Crystal record: Ba2MgCr3O9 (Fmm2)

The starting structure is that of Sr2CaTi3O9 (Fmm2), with Ti replaced by Cr, Sr replaced by Ba, and Ca replaced by Mg.

VASP relaxed the atoms and the lattice in PBE+U, with PBE PAW potentials (O, Mg, Cr_pv, Ba_sv_GW), a 520 eV cutoff, Gaussian smearing of 0.05 eV, U = 3.7 eV on Cr d and 4×4×4 k-points along the computed cell's own vectors. r2SCAN was run once at that geometry, with no U, from the same starting spins. Its potential for Cr has the 3p shell in the core. The spins are collinear and spin–orbit coupling is left out, so no moment has an orbital part. An atom's moment is the part within a sphere round it, so the atoms' moments needn't add up to the cell's. In a test, such moments on V to Ni lay typically 0.2 to 0.4 μB from measured ordered moments. In a test, a search of spin orders like the one below ended with antiparallel spins for three in four known antiferromagnets, and with parallel ones for seven in eight ferromagnets.

Computing times, on virtual CPUs of a shared server
Method | k-points | Work | Runs | Total CPU time
PBE+U (VASP) | 4×4×4 | 1 cell of 30 atoms, relaxed | 10 | 18 h
r2SCAN (VASP) | 4×4×4 | 1 cell of 30 atoms, fixed geometry | 1 | 2.4 h
A total includes any relaxation, mostly from another method's geometry, and further runs for band edges, spin states, other properties or references, whose cells and meshes can differ.

A machine-learned potential finds that the relaxed structure, once disturbed, distorts and gains about 42 meV per atom or more. In a metal, r2SCAN tends to overstate moments. The PBE+U formation energy is against the pure elements, each relaxed by the same method but with no U on Cr. It includes the fitted corrections of Wang et al. (2021) that the Materials Project uses: −0.687 eV for each O and −1.999 eV for each Cr. In a test on known compounds, such values lay typically 0.05 eV per atom from measured enthalpies, and over 0.18 in one case of ten. It doesn't show whether the crystal is stable against other compounds.

The crystal is orthorhombic, Fmm2 (No. 42), with a = 7.878 Å, b = 23.454 Å, c = 7.699 Å. These and the sites are of the conventional cell, and the computed one has 30 atoms.

Element | Site | Position | Spin moment in PBE+U (μB) | Spin moment in r2SCAN (μB)
O | 8d | 0.2644, 0, 0.4973 | −0.04 | 0.00
O | 16e | 0.1919, 0.1710, 0.4644 | −0.10 | −0.06
O | 8c | 0, 0.1009, 0.0357 | −0.09 | −0.05
O | 8c | 0, 0.0778, 0.4852 | −0.09 | −0.05
O | 8c | 0, 0.2282, 0.0472 | −0.04 | 0.00
O | 16e | 0.2664, 0.0870, 0.2484 | −0.15 | −0.12
O | 8b | 1/4, 1/4, 0.2502 | −0.14 | −0.16
Mg | 8c | 0, 0.1680, 0.2572 | 0.00 | 0.00
Cr | 16e | 0.2455, 0.0874, 0.4941 | 2.31 | 2.22
Cr | 8b | 1/4, 1/4, 0.0162 | 2.23 | 2.08
Ba | 4a | 0, 0, 0.7421 | −0.01 | −0.01
Ba | 8c | 0, 0.3291, 0.2555 | −0.01 | −0.01
Ba | 4a | 0, 0, 0.2411 | −0.01 | −0.01

Net spin moment of the 30-atom cell: PBE+U gives 12.00 μB, r2SCAN gives 12.00 μB
Formation energy: PBE+U gives −2.378 eV/atom
Volume: PBE+U gives 11.86 Å³ per atom

In PBE+U the state given has parallel spins, and no gap or one of under 0.1 eV. Its spins started with sizes of 4 μB on Cr. The crystal was first relaxed from a start with parallel spins, and two other patterns of signs were then tried at that geometry. The first state is the one given. The nearest other had antiparallel spins that don't cancel, with a net moment of 4.00 μB for this cell, and lay 2 meV per atom of Cr above it. So small a difference leaves the true order open. The relaxation kept the symmetry of the atoms and their starting spins. Any distortions of under 0.02 Å were then averaged out.